Relaxed structures: Li6AsO5Cl

Biaxial strain was applied to Li6AsO5Cl in the (001) plane. Positive strain is tensile. Indices refer to the conventional cell of the ordered crystal (F-43m). The atoms and the rest of the lattice relaxed, so that the only stress is the imposed one.

Li6AsO5Cl (F-43m), +0.75% biaxial strain in the (001) plane, relaxed in PBEsol (VASP):
{"group": "I-4m2", "cell": {"a": 5.977, "c": 8.333}, "sites": [["As", "2b", 0, 0, 0.5], ["Cl", "2a", 0, 0, 0], ["Li", "4f", 0, 0.5, 0.5153], ["Li", "8h", 0.2327, 0.2673, 0.75], ["O", "2d", 0, 0.5, 0.75], ["O", "8i", 0, 0.234, 0.3821]]}

Li6AsO5Cl (F-43m), +1.5% biaxial strain in the (001) plane, relaxed in PBEsol (VASP):
{"group": "I-4m2", "cell": {"a": 6.021, "c": 8.275}, "sites": [["As", "2b", 0, 0, 0.5], ["Cl", "2a", 0, 0, 0], ["Li", "4f", 0, 0.5, 0.514], ["Li", "8h", 0.232, 0.268, 0.75], ["O", "2d", 0, 0.5, 0.75], ["O", "8i", 0, 0.2329, 0.3816]]}

Li6AsO5Cl (F-43m), +2.25% biaxial strain in the (001) plane, relaxed in PBEsol (VASP):
{"group": "I-4m2", "cell": {"a": 6.066, "c": 8.218}, "sites": [["As", "2b", 0, 0, 0.5], ["Cl", "2a", 0, 0, 0], ["Li", "4f", 0, 0.5, 0.0127], ["Li", "8h", 0.2314, 0.2686, 0.25], ["O", "2c", 0, 0.5, 0.25], ["O", "8i", 0, 0.2318, 0.6188]]}

Li6AsO5Cl (F-43m), +2.25% biaxial strain in the (001) plane, other dimensions held, relaxed in PBEsol (VASP):
{"group": "I-4m2", "cell": {"a": 6.066, "c": 8.39}, "sites": [["As", "2b", 0, 0, 0.5], ["Cl", "2a", 0, 0, 0], ["Li", "4f", 0, 0.5, 0.0149], ["Li", "8h", 0.2323, 0.2677, 0.25], ["O", "2c", 0, 0.5, 0.25], ["O", "8i", 0, 0.2315, 0.6172]]}
